Relaxed structures: VMo

Films of VMo were cut with (001), (100), (110) or (101) faces. Each has the bulk's composition, and bare surfaces. Indices refer to the conventional cell of the ordered crystal (P4/nmm). On the cubic axes of the simpler crystal in which V and Mo aren't told apart, (001) is of the type {100}, (100) is of the type {100}, (110) is of the type {110} and (101) is of the type {210}. The in-plane lattice was held at the bulk's, and all atoms relaxed.

VMo (P4/nmm), relaxed in PBEsol:
{"group": "P4/nmm", "origin": 2, "cell": {"a": 3.042, "c": 6.073}, "sites": [["Mo", "2c", 0.25, 0.25, 0.3701], ["V", "2c", 0.25, 0.25, 0.8792]]}

The (001) surface of VMo (P4/nmm), 12.2 Å film, relaxed in r2SCAN:
8
Lattice="3.063 0 0 0 3.063 0 0 0 23.5838" pbc="T T F"
Mo 1.532 0 6.626
V 0 1.532 7.959
V 1.532 0 9.463
Mo 0 1.532 11.018
Mo 1.532 0 12.566
V 0 1.532 14.121
V 1.532 0 15.625
Mo 0 1.532 16.958

The (001) surface of VMo (P4/nmm), 12.2 Å film, relaxed in PBEsol:
8
Lattice="3.0424 0 0 0 3.0424 0 0 0 23.5838" pbc="T T F"
Mo 1.521 0 6.651
V 0 1.521 7.989
V 1.521 0 9.474
Mo 0 1.521 11.024
Mo 1.521 0 12.56
V 0 1.521 14.11
V 1.521 0 15.595
Mo 0 1.521 16.933

The (100) surface of VMo (P4/nmm), 12.2 Å film, relaxed in r2SCAN:
16
Lattice="3.063 0 0 0 6.1149 0 0 0 23.6471" pbc="T T F"
Mo 1.532 4.16 6.531
V 1.532 0.602 6.644
Mo 0 2.309 7.899
V 0 5.394 8.082
V 1.532 0.782 9.532
Mo 1.532 3.819 9.514
Mo 0 2.263 11.062
V 0 5.374 11.091
V 1.532 0.741 12.556
Mo 1.532 3.852 12.586
Mo 0 2.296 14.133
V 0 5.333 14.115
V 1.532 0.721 15.566
Mo 1.532 3.806 15.748
V 0 5.513 17.003
Mo 0 1.955 17.116

The (100) surface of VMo (P4/nmm), 12.2 Å film, relaxed in PBEsol:
16
Lattice="3.0424 0 0 0 6.0726 0 0 0 23.6471" pbc="T T F"
Mo 1.521 4.088 6.573
V 1.521 0.595 6.679
Mo 0 2.283 7.925
V 0 5.352 8.107
V 1.521 0.765 9.545
Mo 1.521 3.796 9.533
Mo 0 2.244 11.068
V 0 5.339 11.102
V 1.521 0.734 12.545
Mo 1.521 3.829 12.579
Mo 0 2.276 14.114
V 0 5.307 14.102
V 1.521 0.721 15.54
Mo 1.521 3.79 15.722
V 0 5.477 16.968
Mo 0 1.985 17.075

The (110) surface of VMo (P4/nmm), 10.8 Å film, relaxed in r2SCAN:
20
Lattice="6.1149 0 0 0 4.3318 0 0 0 21.6042" pbc="T T F"
Mo 3.847 1.083 6.485
Mo 2.268 3.249 6.485
V 0.752 1.083 6.597
V 5.363 3.249 6.597
Mo 2.272 1.083 8.616
V 5.369 1.083 8.647
V 0.746 3.249 8.647
Mo 3.843 3.249 8.616
V 0.741 1.083 10.802
Mo 3.849 1.083 10.802
Mo 2.266 3.249 10.802
V 5.374 3.249 10.802
Mo 2.272 1.083 12.988
V 5.369 1.083 12.957
V 0.746 3.249 12.957
Mo 3.843 3.249 12.988
V 0.752 1.083 15.007
V 5.363 3.249 15.007
Mo 3.847 1.083 15.119
Mo 2.268 3.249 15.119

The (110) surface of VMo (P4/nmm), 10.8 Å film, relaxed in PBEsol:
20
Lattice="6.0726 0 0 0 4.3026 0 0 0 21.6042" pbc="T T F"
Mo 3.819 1.076 6.52
Mo 2.254 3.227 6.52
V 0.742 1.076 6.62
V 5.331 3.227 6.62
Mo 2.253 1.076 8.633
Mo 3.819 3.227 8.633
V 5.335 1.076 8.659
V 0.737 3.227 8.659
V 0.733 1.076 10.802
Mo 3.824 1.076 10.802
Mo 2.249 3.227 10.802
V 5.34 3.227 10.802
V 5.335 1.076 12.945
V 0.737 3.227 12.945
Mo 2.253 1.076 12.971
Mo 3.819 3.227 12.971
V 0.742 1.076 14.984
V 5.331 3.227 14.984
Mo 3.819 1.076 15.084
Mo 2.254 3.227 15.084

The (101) surface of VMo (P4/nmm), 10.9 Å film, relaxed in r2SCAN:
16
Lattice="6.8391 0 0 0 3.063 0 0 0 23.1802" pbc="T T F"
V 4.73 1.532 6.758
Mo 2.807 0 7.161
Mo 0.728 1.532 7.774
V 5.439 0 8.538
V 3.425 1.532 9.236
Mo 1.39 0 9.858
Mo 6.145 1.532 10.561
V 4.073 0 11.268
V 2.075 1.532 11.912
Mo 0.003 0 12.62
Mo 4.758 1.532 13.322
V 2.723 0 13.944
V 0.71 1.532 14.643
Mo 5.42 0 15.406
Mo 3.341 1.532 16.019
V 1.418 0 16.422

The (101) surface of VMo (P4/nmm), 10.9 Å film, relaxed in PBEsol:
16
Lattice="6.7921 0 0 0 3.0424 0 0 0 23.1802" pbc="T T F"
V 4.697 1.521 6.784
Mo 2.785 0 7.191
Mo 0.714 1.521 7.801
V 5.398 0 8.557
V 3.402 1.521 9.251
Mo 1.382 0 9.874
Mo 6.098 1.521 10.565
V 4.042 0 11.271
V 2.064 1.521 11.91
Mo 0.007 0 12.615
Mo 4.724 1.521 13.306
V 2.704 0 13.93
V 0.708 1.521 14.623
Mo 5.392 0 15.379
Mo 3.321 1.521 15.989
V 1.409 0 16.396
